Mn3InGaO6 (Cm)

The starting structure is that of Zn3InGaO6 (R3m), with Zn replaced by Mn.

Method
VASP relaxed the atoms and the lattice in PBE+U, with PBE PAW potentials (O, Mn_pv, Ga_d, In_d), a 520 eV cutoff, Gaussian smearing of 0.05 eV, U = 3.9 eV on Mn d and 7×4×7 k-points along the computed cell's own vectors. r2SCAN was run once at that geometry, with no U, from the same starting spins. The spins are collinear and spin–orbit coupling is left out, so no moment has an orbital part. An atom's moment is the part within a sphere round it, so the atoms' moments needn't add up to the cell's. In a test, such moments on V to Ni lay typically 0.2 to 0.4 μB from measured ordered moments. In a test, a search of spin orders like the one below ended with antiparallel spins for three in four known antiferromagnets, and with parallel ones for seven in eight ferromagnets.

Computing times, on virtual CPUs of a shared Intel Xeon server
Method | k-points | Work | Runs | Total CPU time
PBE+U (VASP) | 7×4×7 | 1 cell of 22 atoms, relaxed | 9 | 9.7 h
r2SCAN (VASP) | 7×4×7 | 1 cell of 22 atoms, fixed geometry | 1 | 2.6 h
A total includes any relaxation, mostly from another method's geometry, and further runs for band edges, spin states, other properties or references, whose cells and meshes can differ.

The relaxed crystal lies within 0.1 Å of the higher symmetry R3m. In a test of crystals so near a higher symmetry, about one in twenty had stopped over 1 meV per atom short of its minimum. The PBE+U formation energy is against the pure elements, each relaxed by the same method but with no U on Mn. It includes the fitted corrections of Wang et al. (2021) that the Materials Project uses: −0.687 eV for each O and −1.668 eV for each Mn. In a test on known compounds, such values lay typically 0.05 eV per atom from measured enthalpies, and over 0.18 in one case of ten. It doesn't show whether the crystal is stable against other compounds.

Structure
The crystal is monoclinic (Cm). Its 22-atom cell in extended XYZ format, in Å:
22
Lattice="-3.432 0 0 0 -5.8784 -0.0193 -1.716 1.0262 14.3236" pbc="T T T"
O -3.432 -0.015 3.747
O -3.432 -1.927 10.412
O -3.432 -1.913 6.478
O -3.432 0.056 8.448
O -3.432 0.034 13.159
O -3.432 -1.978 0.985
O -1.716 -2.954 3.738
O -1.716 -4.866 10.402
O -1.716 -4.852 6.469
O -1.716 -2.883 8.438
O -1.716 -2.905 13.15
O -1.716 -4.917 0.975
Mn -3.432 -1.983 3.068
Mn -3.432 0.033 11.078
Mn -3.432 0.053 5.829
Mn -1.716 -4.922 3.058
Mn -1.716 -2.906 11.068
Mn -1.716 -2.886 5.82
Ga -3.432 -1.911 8.447
Ga -1.716 -4.851 8.437
In -3.432 -1.928 14.232
In -1.716 1.011 14.242

Spin moments in μB, in the same order of atoms:
PBE+U: 0.00 0.02 −0.02 0.00 −0.01 0.01 0.00 −0.02 0.02 0.00 0.01 −0.01 4.54 −4.56 4.54 −4.54 4.56 −4.54 0.00 0.00 0.00 0.00
r2SCAN: 0.00 0.04 −0.04 0.00 −0.03 0.03 0.00 −0.04 0.04 0.00 0.03 −0.03 4.41 −4.44 4.42 −4.41 4.44 −4.42 0.00 0.00 0.01 −0.01

Results
Property | Method and value
Net spin moment of the 22-atom cell | PBE+U gives 0.00 μB, r2SCAN gives 0.00 μB
Formation energy | PBE+U gives −2.048 eV/atom
Volume | PBE+U gives 13.13 Å³ per atom

In PBE+U the state given has antiparallel spins that cancel, and a gap at the computed k-points. Its spins started with sizes of 5 μB on Mn. The cell was doubled to hold this order. The crystal was first relaxed from a start with parallel spins, and two other patterns of signs were then tried at that geometry. The lower lay 81 meV per atom of Mn below the first state, so it was relaxed in its turn and is the one given. The first had parallel spins, with a net moment of 29.99 μB for this cell. An order that wasn't tried may lie lower. The relaxation kept the symmetry of the atoms and their starting spins. Any distortions of under 0.02 Å were then averaged out. The crystal started in the space group R3m and ended in Cm. That change may belong to this one state at 0 K, and need not be seen in a sample.